Relaxed structures from a DFT study of interstitial Cr in AlN (P63mc)

They can include metastable forms and reference structures, such as a clean host or a free molecule. Learned potentials proposed many of the starting structures, and made any amorphous part.

A periodic cell (Al32CrN32, charge +5, net moment 1 μB), relaxed in DD-RSH-CAM:
65
Lattice="7.7677 2.6908 -4.9791 -1.5535 8.0724 -4.9791 7.7677 2.6908 4.9791" pbc="T T T"
Cr 5.896 10.579 -8.97
N 7.584 9.922 -8.137
N 4.737 9.91 -7.964
Al 6.36 8.757 -7.247
N 10.761 11.602 -5.656
N 7.755 6.373 -5.587
N 9.285 8.988 -5.584
N 4.699 6.237 -5.537
N 3.104 8.962 -5.508
N 6.19 8.979 -5.442
Al 7.821 4.65 -5.134
Al 3.146 7.125 -4.989
Al 9.322 7.207 -4.972
Al 10.855 9.868 -4.974
Al 4.645 4.464 -4.918
Al 6.192 7.148 -4.91
Al 4.622 9.862 -4.897
Al 7.786 9.892 -4.926
N 7.708 4.317 -3.157
N 1.532 4.487 -3.092
N 10.802 4.493 -3.093
N 3.052 7.143 -3.116
N 9.315 7.143 -3.081
N 13.978 9.833 -3.051
N 10.896 9.879 -3.072
N 4.614 4.518 -3.034
N 6.204 7.154 -3.023
N 12.411 7.177 -3.028
N 7.805 9.863 -3.03
N 4.628 9.846 -2.877
Al 2.927 8.882 -2.586
Al 6.302 8.937 -2.559
Al 3.075 3.595 -2.461
Al 1.577 6.23 -2.483
Al 4.606 6.312 -2.452
Al 7.775 6.32 -2.461
Al 10.868 6.27 -2.455
Al 9.368 8.927 -2.514
Al 9.341 3.627 -2.393
Al 12.422 8.957 -2.448
Al 10.756 11.59 -2.398
Al 6.09 3.843 -2.268
Al 4.517 9.78 -0.913
N 1.522 0.877 -0.56
N 3.084 3.6 -0.574
N 10.902 6.248 -0.565
N 4.646 6.298 -0.566
N 7.746 6.272 -0.586
N 9.399 8.909 -0.629
N 6.189 3.59 -0.465
N 9.296 3.598 -0.542
N 14.076 6.195 -0.473
N 6.194 9.079 -0.483
Al 7.943 9.826 -0.161
Al 3.084 1.826 0.013
Al 10.869 4.483 0.035
Al 9.345 7.135 -0.003
Al 6.189 7.165 0.045
Al 4.591 4.517 0.066
Al 7.776 4.505 0.059
N 10.884 4.486 1.936
N 7.785 4.492 1.953
Al 6.217 3.677 2.421
Al 9.33 3.585 2.493
Al 7.785 6.286 2.475

A periodic cell (Al32CrN32, charge +6), relaxed in DD-RSH-CAM:
65
Lattice="7.7677 2.6908 -4.9791 -1.5535 8.0724 -4.9791 7.7677 2.6908 4.9791" pbc="T T T"
Cr 6.499 10.597 -8.984
N 4.803 9.923 -8.135
N 7.674 9.921 -7.984
Al 6.036 8.779 -7.256
N 7.755 6.381 -5.588
N 3.105 8.969 -5.572
N 10.78 11.62 -5.588
N 4.69 6.27 -5.542
N 9.303 8.98 -5.518
N 6.195 8.995 -5.449
Al 7.714 4.659 -5.142
Al 12.251 12.517 -5.145
Al 4.651 4.49 -4.967
Al 3.125 7.167 -4.988
Al 9.326 7.175 -4.987
Al 10.878 9.863 -4.988
Al 6.201 7.175 -4.926
Al 4.608 9.897 -4.919
Al 7.773 9.864 -4.909
N 7.79 4.334 -3.155
N 1.549 4.51 -3.081
N 10.879 4.494 -3.066
N 9.336 7.104 -3.096
N 3.083 7.168 -3.08
N 10.945 9.89 -3.096
N 13.976 9.859 -3.066
N 4.649 4.492 -3.038
N 6.208 7.16 -3.038
N 12.428 7.176 -3.049
N 4.618 9.87 -3.019
N 7.793 9.852 -2.883
Al 6.125 8.942 -2.563
Al 9.489 8.873 -2.602
Al 0.002 3.638 -2.503
Al 3.091 3.6 -2.485
Al 4.643 6.287 -2.485
Al 7.766 6.317 -2.472
Al 10.907 6.276 -2.483
Al 3.065 8.944 -2.503
Al 12.448 8.943 -2.483
Al 10.841 11.643 -2.472
Al 6.151 3.624 -2.402
Al 1.645 6.226 -2.418
Al 9.397 3.839 -2.277
Al 7.908 9.786 -0.912
N 9.435 8.904 -0.688
N 3.097 3.573 -0.569
N 4.668 6.295 -0.569
N 7.767 6.281 -0.593
N 10.897 6.258 -0.564
N 1.461 0.829 -0.494
N 6.197 3.598 -0.544
N 9.29 3.593 -0.471
N 14.013 6.261 -0.538
N 6.227 9.084 -0.493
Al 3.105 1.784 0.027
Al 4.641 4.497 0
Al 6.222 7.183 0.027
Al 9.337 7.165 -0.009
Al 7.716 4.515 0.06
Al 10.869 4.497 0.053
N 10.886 4.498 1.942
N 7.744 4.521 1.959
Al 9.3 3.68 2.418
Al 6.205 3.594 2.491

A periodic cell (Al32CrN32, charge +2, net moment 4 μB), relaxed in DD-RSH-CAM:
65
Lattice="7.7677 2.6908 -4.9791 -1.5535 8.0724 -4.9791 7.7677 2.6908 4.9791" pbc="T T T"
N 7.731 9.895 -8.084
N 4.613 9.837 -8.049
Al 3.078 8.945 -7.44
Al 6.182 8.88 -7.366
N 4.708 6.262 -5.555
N 7.771 6.407 -5.617
N 9.299 8.98 -5.574
N 10.752 11.589 -5.625
N 3.111 8.958 -5.543
N 6.198 8.985 -5.514
Al 7.822 4.695 -5.154
Al 12.23 12.42 -5.124
Al 3.162 7.156 -4.979
Al 9.341 7.209 -4.979
Al 10.851 9.832 -4.977
Al 4.676 4.48 -4.944
Al 6.207 7.199 -4.937
Al 4.643 9.872 -4.935
Al 7.764 9.868 -4.946
Cr 7.738 2.692 -4.084
N 1.555 4.504 -3.096
N 4.641 4.499 -3.054
N 7.771 4.478 -3.095
N 10.876 4.498 -3.083
N 3.094 7.162 -3.093
N 9.327 7.152 -3.087
N 10.887 9.859 -3.085
N 13.972 9.862 -3.078
N 6.216 7.176 -3.046
N 12.441 7.17 -3.042
N 4.651 9.858 -3.025
N 7.782 9.857 -3.039
Al 3.092 3.597 -2.477
Al 1.547 6.282 -2.493
Al 4.648 6.289 -2.471
Al 7.773 6.283 -2.474
Al 10.89 6.28 -2.477
Al 3.074 8.943 -2.538
Al 9.361 8.937 -2.532
Al 6.22 8.97 -2.484
Al 12.434 8.957 -2.475
Al 6.114 3.623 -2.381
Al 9.393 3.648 -2.391
N 1.572 0.904 -0.606
N 3.107 3.6 -0.58
N 4.659 6.29 -0.575
N 7.774 6.282 -0.575
N 10.913 6.252 -0.579
N 9.434 8.906 -0.642
N 6.2 3.595 -0.532
N 9.295 3.595 -0.537
N 14.052 6.238 -0.513
N 6.219 9.017 -0.547
Al 7.962 9.796 -0.177
Al 3.122 1.811 0.004
Al 4.646 4.501 0.04
Al 7.749 4.499 0.041
Al 10.845 4.484 0.034
Al 9.361 7.141 -0.004
Al 6.214 7.178 0.013
N 7.766 4.5 1.95
N 10.878 4.491 1.915
Al 7.773 6.322 2.446
Al 6.222 3.583 2.505
Al 9.335 3.593 2.469

A periodic cell (Al32CrN32, charge -3, net moment 3 μB), relaxed in DD-RSH-CAM:
65
Lattice="7.7677 2.6908 -4.9791 -1.5535 8.0724 -4.9791 7.7677 2.6908 4.9791" pbc="T T T"
Cr 6.851 10.392 -8.238
N 4.661 9.835 -7.994
Al 3.107 8.97 -7.443
Al 6.089 8.702 -7.16
N 7.767 6.196 -5.488
N 4.616 6.276 -5.517
N 3.084 8.992 -5.543
N 9.33 8.972 -5.521
N 10.881 11.726 -5.539
N 6.086 8.842 -5.294
Al 7.713 9.917 -5.196
Al 3.073 7.199 -4.969
Al 9.313 7.166 -4.999
Al 10.881 9.913 -4.998
Al 12.537 12.633 -4.979
Al 7.808 4.298 -4.912
Al 4.609 4.509 -4.922
Al 6.201 7.037 -4.884
Al 4.593 9.89 -4.924
N 0.052 6.162 -3.862
N 7.747 9.89 -3.154
N 3.092 7.196 -3.064
N 9.294 7.173 -3.104
N 12.392 7.216 -3.053
N 4.607 9.925 -3.081
N 10.889 9.906 -3.118
N 4.685 4.489 -3.017
N 10.996 4.682 -3.038
N 6.215 7.087 -3.047
N 13.901 9.721 -2.95
N 1.596 4.411 -2.913
N 7.827 4.459 -2.938
Al 6.167 8.949 -2.685
Al 9.324 8.99 -2.651
Al 1.327 6.429 -2.513
Al 3.109 9.001 -2.451
Al 0.007 3.56 -2.402
Al 3.134 3.592 -2.412
Al 6.23 3.589 -2.41
Al 4.642 6.292 -2.422
Al 7.777 6.277 -2.42
Al 10.855 6.4 -2.403
Al 12.35 8.942 -2.43
Al 9.617 3.794 -2.224
N 6.096 8.939 -0.855
N 1.624 0.961 -0.758
N 9.433 9.016 -0.824
N 13.894 6.344 -0.6
N 3.14 3.603 -0.536
N 6.21 3.614 -0.527
N 4.686 6.326 -0.538
N 7.75 6.345 -0.535
N 10.808 6.384 -0.51
N 9.361 3.768 -0.364
Al 7.752 9.83 -0.43
Al 3.088 1.807 0.04
Al 4.651 4.542 0.048
Al 7.749 4.579 0.052
Al 10.937 4.618 0.095
Al 6.294 7.346 0.117
Al 9.131 7.431 0.201
N 7.718 4.496 1.921
N 10.941 4.522 1.939
Al 9.331 3.631 2.352
Al 6.168 3.624 2.512

A periodic cell (Al32CrN32, charge -3, net moment 5 μB), relaxed in DD-RSH-CAM:
65
Lattice="7.7677 2.6908 -4.9791 -1.5535 8.0724 -4.9791 7.7677 2.6908 4.9791" pbc="T T T"
Cr 6.795 10.716 -8.629
N 4.654 9.863 -8.063
Al 3.135 8.976 -7.431
Al 6.409 8.853 -7.275
N 4.654 6.255 -5.52
N 7.763 6.316 -5.535
N 3.061 8.981 -5.538
N 10.828 11.697 -5.529
N 9.389 8.957 -5.38
N 6.07 8.909 -5.303
Al 7.734 9.841 -5.144
Al 7.716 4.559 -5.027
Al 3.114 7.176 -4.966
Al 9.337 7.174 -4.961
Al 10.913 9.899 -4.963
Al 12.386 12.57 -5.015
Al 4.626 4.501 -4.898
Al 6.179 7.128 -4.904
Al 4.573 9.892 -4.916
N -0.061 6.238 -3.869
N 7.722 4.516 -3.086
N 3.157 7.139 -3.095
N 9.303 7.147 -3.078
N 4.55 9.915 -3.059
N 10.921 9.915 -3.083
N 1.611 4.438 -2.974
N 4.673 4.473 -3.005
N 10.938 4.659 -3.042
N 6.223 7.114 -3.049
N 12.39 7.22 -3.035
N 13.915 9.78 -2.952
N 7.747 9.865 -3.002
Al 6.11 8.952 -2.662
Al 9.378 8.963 -2.669
Al 1.299 6.464 -2.494
Al 3.02 8.918 -2.463
Al 3.123 3.6 -2.408
Al 6.225 3.577 -2.418
Al 0.01 3.65 -2.442
Al 4.668 6.276 -2.42
Al 7.773 6.266 -2.436
Al 10.857 6.357 -2.403
Al 12.395 8.969 -2.423
Al 9.746 3.525 -2.131
N 9.494 8.944 -0.816
N 6.047 8.985 -0.821
N 1.516 0.901 -0.621
N 13.929 6.319 -0.574
Al 7.814 9.673 -0.559
N 3.126 3.586 -0.533
N 6.202 3.618 -0.526
N 4.711 6.327 -0.53
N 7.766 6.329 -0.536
N 10.845 6.33 -0.5
N 9.33 3.704 -0.319
Al 3.061 1.791 0.065
Al 4.647 4.543 0.054
Al 7.738 4.557 0.076
Al 10.898 4.567 0.139
Al 9.245 7.321 0.137
Al 6.322 7.381 0.152
N 7.715 4.515 1.968
N 10.905 4.5 1.997
Al 9.3 3.62 2.439
Al 6.154 3.612 2.517

A periodic cell (Al32CrN32, charge +2, net moment 2 μB), relaxed in HSE06:
65
Lattice="7.7677 2.6908 -4.9791 -1.5535 8.0724 -4.9791 7.7677 2.6908 4.9791" pbc="T T T"
N 7.732 9.893 -8.084
N 4.604 9.835 -8.046
Al 6.177 8.886 -7.37
N 4.707 6.261 -5.555
N 7.772 6.407 -5.616
N 9.297 8.98 -5.575
N 10.749 11.585 -5.626
N 3.112 8.958 -5.542
N 6.198 8.987 -5.515
Al 7.826 4.69 -5.151
Al 12.227 12.421 -5.113
Al 3.163 7.158 -4.979
Al 9.343 7.208 -4.979
Al 10.852 9.829 -4.976
Al 4.679 4.478 -4.945
Al 6.207 7.2 -4.938
Al 4.643 9.872 -4.934
Al 7.763 9.868 -4.945
Cr 7.732 2.689 -4.064
N 1.556 4.502 -3.097
N 4.644 4.498 -3.057
N 7.767 4.476 -3.097
N 10.876 4.498 -3.085
N 3.096 7.16 -3.093
N 9.326 7.151 -3.087
N 10.886 9.857 -3.085
N 13.972 9.863 -3.078
N 6.216 7.178 -3.046
N 12.443 7.169 -3.043
N 4.652 9.86 -3.023
N 7.782 9.858 -3.038
Al 3.095 3.597 -2.478
Al 1.548 6.28 -2.494
Al 4.649 6.287 -2.47
Al 7.772 6.284 -2.476
Al 10.89 6.279 -2.479
Al 3.075 8.942 -2.539
Al 9.359 8.936 -2.533
Al 6.22 8.972 -2.48
Al 12.435 8.958 -2.476
Al 10.839 11.632 -2.459
Al 6.119 3.615 -2.386
Al 9.388 3.646 -2.398
N 1.58 0.908 -0.614
N 3.11 3.602 -0.581
N 4.662 6.293 -0.575
N 7.772 6.282 -0.577
N 10.913 6.256 -0.581
N 9.435 8.905 -0.642
N 6.201 3.594 -0.532
N 9.292 3.594 -0.541
N 14.056 6.236 -0.508
N 6.22 9.025 -0.541
Al 7.964 9.804 -0.174
Al 3.124 1.813 0.002
Al 4.648 4.503 0.038
Al 7.748 4.499 0.041
Al 10.843 4.485 0.029
Al 9.358 7.139 -0.005
Al 6.215 7.182 0.013
N 7.765 4.498 1.949
N 10.878 4.494 1.909
Al 7.773 6.32 2.446
Al 6.222 3.583 2.512
Al 9.336 3.595 2.465

A periodic cell (Al32CrN32, charge -2, net moment 4 μB), relaxed in HSE06:
65
Lattice="7.7677 2.6908 -4.9791 -1.5535 8.0724 -4.9791 7.7677 2.6908 4.9791" pbc="T T T"
N 4.637 9.858 -8.038
Al 6.208 8.9 -7.46
Al 3.116 8.952 -7.411
N 4.679 6.273 -5.556
N 7.756 6.358 -5.633
N 6.234 8.987 -5.552
N 3.11 8.947 -5.535
N 10.899 11.683 -5.487
N 9.374 8.878 -5.418
Al 7.622 4.582 -5.171
Al 3.118 7.151 -4.971
Al 6.215 7.189 -4.964
Al 4.655 9.868 -4.976
Al 7.832 9.87 -4.961
Al 10.881 9.869 -4.958
Al 12.457 12.579 -4.976
Al 4.649 4.497 -4.932
Al 9.322 7.116 -4.935
Cr 8.386 3.064 -3.498
N -0.055 6.63 -3.438
N 7.383 4.706 -3.31
N 10.995 4.576 -3.061
N 3.165 7.137 -3.111
N 6.188 7.212 -3.09
N 12.373 7.194 -3.075
N 13.897 9.805 -3.076
N 4.634 9.87 -3.103
N 10.88 9.873 -3.065
N 1.571 4.478 -3.039
N 4.593 4.466 -3.038
N 9.297 7.12 -3.048
N 7.762 9.837 -3.03
Al 9.342 8.928 -2.558
Al -0.013 3.657 -2.526
Al 4.67 6.263 -2.493
Al 7.722 6.281 -2.484
Al 12.397 8.945 -2.465
Al 6.163 8.973 -2.549
Al 3.068 3.614 -2.408
Al 6.156 3.617 -2.446
Al 10.861 6.285 -2.44
Al 1.488 6.481 -2.399
Al 3.087 8.903 -2.444
Al 9.913 3.45 -1.921
N 13.884 6.265 -0.664
N 6.131 8.925 -0.705
N 9.405 8.923 -0.692
N 1.504 0.873 -0.591
N 4.656 6.27 -0.592
N 7.752 6.295 -0.567
N 3.099 3.553 -0.537
N 6.2 3.609 -0.546
N 10.871 6.292 -0.535
Al 7.779 9.69 -0.241
N 9.391 3.702 -0.128
Al 3.081 1.76 0.049
Al 4.621 4.492 0.025
Al 6.191 7.195 0.014
Al 7.752 4.52 0.061
Al 9.315 7.197 0.066
Al 10.978 4.57 0.209
N 7.698 4.512 1.975
N 10.915 4.509 2.058
Al 9.302 3.599 2.431
Al 6.138 3.575 2.454

A periodic cell (Al32CrN32, charge +2, net moment 4 μB), relaxed in DD-RSH-CAM:
65
Lattice="7.7677 2.6908 -4.9791 -1.5535 8.0724 -4.9791 7.7677 2.6908 4.9791" pbc="T T T"
N 4.7 9.894 -8.016
N 7.697 9.907 -7.982
Al 6.194 8.729 -7.614
Al 3.109 8.971 -7.455
Cr 6.23 10.738 -6.573
N 4.649 6.285 -5.574
N 7.772 6.284 -5.554
N 6.213 8.913 -5.559
N 3.108 8.959 -5.567
N 9.343 8.96 -5.544
N 10.874 11.662 -5.536
Al 7.765 4.499 -4.999
Al 6.207 7.138 -4.95
Al -0.008 7.18 -4.963
Al 3.093 7.174 -4.965
Al 9.337 7.167 -4.966
Al 10.89 9.86 -4.96
Al 12.426 12.563 -4.974
Al 4.6 9.794 -4.877
Al 7.848 9.797 -4.871
N 1.512 4.505 -3.068
N 7.765 4.504 -3.096
N 4.55 4.551 -3.132
N 10.984 4.552 -3.128
N 3.069 7.208 -3.065
N 6.202 7.173 -3.053
N 9.331 7.182 -3.07
N 12.449 7.161 -3.085
N 13.981 9.724 -3.136
N 10.886 9.871 -3.064
N 4.683 9.86 -3.025
N 7.781 9.857 -3.021
Al 6.056 3.721 -2.666
Al 9.477 3.74 -2.664
Al 0.014 3.561 -2.456
Al 3.057 3.605 -2.494
Al 1.541 6.29 -2.455
Al 4.617 6.317 -2.49
Al 7.775 6.3 -2.486
Al 10.894 6.313 -2.489
Al 12.41 8.932 -2.487
Al 3.131 8.975 -2.447
Al 6.228 8.957 -2.446
Al 9.343 8.965 -2.449
N 3.123 3.598 -0.607
N 6.258 3.57 -0.616
N 9.313 3.588 -0.605
N 4.656 6.261 -0.604
N 7.779 6.286 -0.594
N 10.852 6.272 -0.597
N 9.31 8.978 -0.553
N 1.567 0.903 -0.54
N 13.966 6.287 -0.55
N 6.212 8.957 -0.535
Al 3.142 1.82 -0.043
Al 4.667 4.481 -0.004
Al 10.876 4.492 0.015
Al 6.208 7.133 -0.048
Al 9.315 7.19 0.012
Al 12.381 7.194 -0.042
Al 7.784 4.577 0.099
N 10.874 4.492 1.915
N 7.787 4.466 1.952
Al 6.218 3.585 2.523
Al 9.343 3.579 2.531
